Computed properties of Mg6ZnS7 (R-3m)

This crystal was modelled from Mg6ZnO7 (R-3m; itself made from MgO by substitution) by replacing O by S.

How was it computed?
PBE: plane-wave DFT (Quantum ESPRESSO), gave the structure
MACE-MPA-0: machine-learned potential, relaxed for itself
PBEsol+D3(BJ): plane-wave DFT (VASP), at the PBE geometry

Computing times, on virtual CPUs of a shared server
Method | k-points | One run
PBE (Quantum ESPRESSO) | 7×7×7 | 5.3 min on 8 CPUs
PBEsol+D3(BJ) (VASP) | 7×7×7 | not given
MACE-MPA-0 | n/a | under 1 s on 1 CPU
One run is the wall time to compute the 14-atom cell from scratch, at fixed geometry with those k-points, plus any analysis of its bands, orbitals and charges, which differs between methods.

The formation energy's elemental references include the S8 molecule.

Where are the atoms?
data_Mg6ZnS7
_symmetry_space_group_name_H-M 'R-3m'
_symmetry_Int_Tables_number 166
_cell_length_a 3.685
_cell_length_b 3.685
_cell_length_c 63.118
_cell_angle_alpha 90
_cell_angle_beta 90
_cell_angle_gamma 120
loop_
_atom_site_label
_atom_site_fract_x
_atom_site_fract_y
_atom_site_fract_z
S1 0 0 0.2145
S2 0 0 0.5
S3 0 0 0.0709
S4 0 0 0.3562
Mg1 0 0 0.4282
Mg2 0 0 0.1427
Mg3 0 0 0.2863
Zn1 0 0 0

Mg has 6 S at 2.61 to 2.62 Å; Zn has 6 S at 2.57 Å.

What is known of its stability?
At 0 K, MACE-MPA-0 finds no imaginary vibration in a supercell of 56 atoms.

What does the calculation predict?
Property | Method and value
Band gap (eV) | PBE gives 1.86, PBEsol+D3(BJ) gives 1.77
Formation energy (eV/atom) | PBE gives −1.305, MACE-MPA-0 gives −1.294
Volume per atom (Å³) | PBE gives 17.68, MACE-MPA-0 gives 17.58
Bulk modulus (GPa) | MACE-MPA-0 gives 72
Harmonic-mean electron mass (m_e) | PBEsol+D3(BJ) gives 0.404
Harmonic-mean hole mass (m_e) | PBEsol+D3(BJ) gives 0.89

In PBE the gap is indirect; the valence edge is mainly S p; the conduction edge is mainly Zn s and Mg s.